Orthorhombic Li2CaAsP from first principles

This crystal was modelled from Li2BaAs2 (I4/mmm) by replacing 50% of the As by P in an ordered pattern, then replacing Ba by Ca, then rearranging the P and As atoms into a pattern of space group Fmm2.

VASP relaxed the cell in r2SCAN, with PBE PAW potentials (Li_sv, P, Ca_sv, As), a 520 eV cutoff, Gaussian smearing of 0.1 eV. A copy was also relaxed with PBEsol (GPAW) and the machine-learned potential PET-OMat-S.

Computing times, on virtual CPUs of a shared Intel Xeon server
Method | k-points | One run
r2SCAN (VASP) | 7×7×7 | not given
r2SCAN (GPAW) | 7×7×7 | 17 min on 8 CPUs
PBEsol (GPAW) | 7×7×7 | 6.3 min on 8 CPUs
TASK (VASP) | 7×7×7 | not given
HSE06 (VASP) | 6×6×6 | not given
PET-OMat-S | n/a | under 1 s on 1 CPU
One run is the wall time to compute the 15-atom cell from scratch, at fixed geometry with those k-points, plus any analysis of its bands, orbitals and charges, which differs between methods. HSE06 (VASP) takes its exact exchange from every second k-point along each axis.

The formation energy's elemental references include orthorhombic P. The density of states is a broadened average over interpolated bands, and can be 20% or more from the value at the Fermi level itself. The k-mesh alone can make changes of about 3% in the density of states, so its trend here is hardly resolved.

Method | Formation energy (eV/atom) | Volume per atom (Å³) | Bulk modulus (GPa) | Density of states within 0.4 eV of E_F (states/eV per atom)
r2SCAN | −0.954 | 18.04 | n/a | 0.11
PBEsol | −0.811 | 17.88 | n/a | 0.20
PET-OMat-S | −0.823 | 18.18 | 47 | n/a

It has no band gap in r2SCAN, and the states at the Fermi level are mainly As p and P p. TASK in the program VASP disagrees on the band gap, giving 0.39 eV.

At 0 K, PET-OMat-S finds no imaginary vibration in a supercell of 60 atoms. In r2SCAN another ordering, of space group Cm, lies 2 meV/atom lower.

{"space_group": "Fmm2 (No. 42)", "abc_angstrom": [5.828, 17.495, 10.615], "angles": [90, 90, 90], "sites": [["Li", "8b", 0.25, 0.25, 0.4109], ["Li", "16e", 0.2595, 0.0833, 0.4143], ["P", "8c", 0, 0.3324, 0.2768], ["As", "4a", 0, 0, 0.2756], ["As", "8c", 0, 0.3342, 0.0528], ["P", "4a", 0, 0, 0.0515], ["Ca", "8c", 0, 0.1668, 0.1662], ["Ca", "4a", 0, 0, 0.6614]]}